W3Pd2 (I4/mmm)

W3Pd2 was modelled from Nb3Pd2 (I4/mmm) by replacing Nb by W.

How was it computed?
The geometry is from r2SCAN (our DFT code, 500 eV cutoff) under symmetry constraints. Single-point runs followed with the hybrid HSE06 (our DFT code). Values from PBEsol (Quantum ESPRESSO) and PBEsol+SOC (our DFT code) follow a separate relaxation.

Computing times, on virtual CPUs of a shared AMD EPYC server
Method | k-points | One run
r2SCAN (our DFT code) | 14×14×14 | 96 s on 1 CPU
r2SCAN (VASP) | 14×14×14 | not given
PBEsol (Quantum ESPRESSO) | 14×14×14 | not given
PBEsol+SOC (our DFT code) | 14×14×14 | 64 s on 2 CPUs
rMS-RPBEl (VASP) | 14×14×14 | not given
SCAN (VASP) | 14×14×14 | not given
HSE06 (our DFT code) | 11×11×11 | 65 s on 12 CPUs
HSE03 (our DFT code) | 11×11×11 | 30 s on 12 CPUs
One run is the wall time to compute the 5-atom cell from scratch, at fixed geometry with those k-points, plus any analysis of its bands, orbitals and charges, which differs between methods.

HSE06 tends to make a metal's bands too wide and its moments too large, so a GGA is often nearer to measurement. The density of states is a broadened average over interpolated bands, and can be 20% or more from the value at the Fermi level itself.

Where are the atoms?
The crystal is tetragonal (I4/mmm). Its primitive cell in extended XYZ format, in Å:
5
Lattice="0 -2.6966 0 -2.6966 0 0 1.3483 -1.3483 -10.5159" pbc="T T T"
W 0 0 0
W -1.348 -1.348 -6.375
W 0 -2.697 -4.141
Pd -1.348 -1.348 -2.104
Pd 0 -2.697 -8.412

What is known of its stability?
At 0 K, the machine-learned potential PET-OMAD-S finds almost no stiffness against one strain. In r2SCAN it is unstable against its elements.

What does the calculation predict?
Property | Method and value
Formation energy (eV/atom) | r2SCAN gives 0.156, PBEsol gives 0.087, PBEsol+SOC gives 0.098
Volume per atom (Å³) | r2SCAN gives 15.29, PBEsol gives 15.08, PBEsol+SOC gives 15.08
Density of states at E_F (states/eV per atom) | r2SCAN gives 0.68, HSE06 gives 0.58, PBEsol gives 0.74, PBEsol+SOC gives 0.77

It has no band gap in r2SCAN, and the states at the Fermi level are mainly W d and Pd d. It has none in HSE06 or HSE03 either.